Relaxed structures: YCl

The amount of S in a sheet of YCl was varied, by putting it in place of one Cl atom in cells of 36, 16 and 8 atoms. In each cell the atoms and the in-plane lattice relaxed.

A sheet of YCl, relaxed in PBE (SIESTA):
4
Lattice="3.7303 0 0 -1.8651 3.2305 0 0 0 19.3382" pbc="T T F"
Cl 1.865 1.077 6.487
Y 0 2.154 8.249
Y 0 0 11.089
Cl 1.865 1.077 12.851

S substituting for Cl in a sheet of YCl, 5.56% S, relaxed in PBEsol (Quantum ESPRESSO):
36
Lattice="11.0967 0 0 -5.5483 9.61 0 0 0 19.3382" pbc="T T F"
Cl 5.623 1.015 6.532
Cl 9.172 1.015 6.532
Cl 0.008 4.362 6.532
Cl 3.691 4.362 6.532
Cl -1.766 7.436 6.532
Cl 5.465 7.436 6.532
Cl 7.398 4.271 6.562
Cl 1.849 7.474 6.582
S 1.849 1.068 6.685
Y -0.041 2.16 8.079
Y 3.74 2.16 8.079
Y -3.699 8.494 8.079
Y 7.398 2.138 8.293
Y -1.852 5.338 8.293
Y 5.55 5.338 8.293
Y 1.849 5.376 8.338
Y 0.032 8.524 8.338
Y 3.667 8.524 8.338
Y 5.57 3.216 11.017
Y 9.225 3.216 11.017
Y 7.398 6.381 11.017
Y 1.849 3.253 11.111
Y 0.009 6.412 11.114
Y 3.69 6.412 11.114
Y -1.807 9.585 11.111
Y 1.849 9.6 11.114
Y 5.506 9.585 11.111
Cl 7.398 4.271 12.749
Cl 1.849 1.068 12.795
Cl 5.527 1.114 12.802
Cl 9.269 1.114 12.802
Cl -0.029 4.229 12.802
Cl 3.728 4.229 12.802
Cl -1.9 7.47 12.802
Cl 5.599 7.47 12.802
Cl 1.849 7.474 12.856

S substituting for Cl in a sheet of YCl, 5.56% S, relaxed in PBE (SIESTA):
36
Lattice="11.3164 0 0 -5.6582 9.8003 0 0 0 19.3382" pbc="T T F"
Cl 5.715 1.038 6.51
Cl 9.373 1.038 6.51
Cl 0.016 4.431 6.51
Cl 3.756 4.431 6.51
Cl 7.544 4.356 6.518
Cl -1.813 7.599 6.51
Cl 5.585 7.599 6.51
Cl 1.886 7.622 6.557
S 1.886 1.089 6.742
Y -0.054 2.209 8.083
Y 3.826 2.209 8.083
Y -3.772 8.649 8.083
Y 7.544 2.181 8.265
Y -1.889 5.443 8.265
Y 5.661 5.443 8.265
Y 1.886 5.494 8.337
Y 0.043 8.686 8.337
Y 3.729 8.686 8.337
Y 5.686 3.283 11.011
Y 9.402 3.283 11.011
Y 7.544 6.501 11.011
Y 1.886 3.33 11.144
Y 0.018 6.544 11.106
Y 3.754 6.544 11.106
Y -1.831 9.768 11.144
Y 1.886 9.78 11.106
Y 5.603 9.768 11.144
Cl 1.886 1.089 12.825
Cl 5.642 1.141 12.818
Cl 9.446 1.141 12.818
Cl -0.037 4.316 12.818
Cl 3.809 4.316 12.818
Cl 7.544 4.356 12.764
Cl -1.939 7.611 12.818
Cl 5.711 7.611 12.818
Cl 1.886 7.622 12.873

S substituting for Cl in a sheet of YCl, 12.5% S, relaxed in PBEsol (Quantum ESPRESSO):
16
Lattice="7.4993 0 0 -3.7497 6.4946 0 0 0 19.3382" pbc="T T F"
Cl 5.624 0.996 6.596
Cl 0.075 4.373 6.596
Cl 3.675 4.373 6.596
S 1.875 1.082 6.726
Y -0.003 2.167 8.139
Y 3.753 2.167 8.139
Y -1.875 5.408 8.139
Y 1.875 5.412 8.444
Y -1.875 3.247 10.911
Y 1.875 3.288 11.135
Y 0.035 6.474 11.135
Y 3.714 6.474 11.135
Cl 5.624 1.179 12.732
Cl -0.084 4.281 12.732
Cl 3.833 4.281 12.732
Cl 1.875 1.082 12.819

S substituting for Cl in a sheet of YCl, 12.5% S, relaxed in PBE (SIESTA):
16
Lattice="7.6369 0 0 -3.8184 6.6137 0 0 0 19.3382" pbc="T T F"
Cl 5.728 1.029 6.565
Cl 0.063 4.446 6.565
Cl 3.755 4.446 6.565
S 1.909 1.102 6.741
Y -0.007 2.208 8.13
Y 3.825 2.208 8.13
Y -1.909 5.504 8.13
Y 1.909 5.511 8.437
Y -1.909 3.307 10.914
Y 1.909 3.357 11.14
Y 0.043 6.589 11.14
Y 3.775 6.589 11.14
Cl 1.909 1.102 12.837
Cl 5.728 1.195 12.757
Cl -0.08 4.363 12.757
Cl 3.899 4.363 12.757

S substituting for Cl in a sheet of YCl, 25% S, relaxed in PBEsol (Quantum ESPRESSO):
8
Lattice="0 6.4472 0 -3.8741 0 0 0 0 19.3382" pbc="T T F"
Cl 0 4.719 6.657
S -1.937 1.176 6.78
Y 0 2.402 7.908
Y -1.937 5.55 8.402
Y -1.937 3.052 10.867
Y 0 6.15 11.31
Cl 0 3.883 12.655
Cl -1.937 1.006 12.773

S substituting for Cl in a sheet of YCl, 25% S, relaxed in PBE (SIESTA):
8
Lattice="0 6.6449 0 -3.8988 0 0 0 0 19.3382" pbc="T T F"
Cl 0 4.671 6.596
S -1.949 1.116 6.791
Y 0 2.36 7.958
Y -1.949 5.627 8.338
Y -1.949 3.261 10.917
Y 0 6.447 11.261
Cl 0 4.188 12.719
Cl -1.949 1.125 12.772
